Relaxed structures: Cd3S2Se

In Cd3S2Se, every Cd atom was replaced by Zn, Hg or Pb. Each began in the structure of Cd3S2Se, and the atoms and the lattice relaxed within its symmetry.

Cd3S2Se (Imm2), relaxed in PBEsol:
{"group": "Imm2", "cell": {"a": 4.177, "b": 12.539, "c": 5.907}, "sites": [["Cd", "2b", 0, 0.5, 0.0153], ["Cd", "4d", 0, 0.172, 0.9925], ["S", "4d", 0, 0.3321, 0.251], ["Se", "2a", 0, 0, 0.2477]]}

Hg3S2Se (Imm2), held on the lattice of Cd3S2Se, relaxed in PBEsol:
{"group": "Imm2", "cell": {"a": 4.177, "b": 12.539, "c": 5.907}, "sites": [["Hg", "2b", 0, 0.5, 0.9843], ["Hg", "4d", 0, 0.1722, 0.0076], ["S", "4d", 0, 0.3322, 0.7489], ["Se", "2a", 0, 0, 0.7527]]}
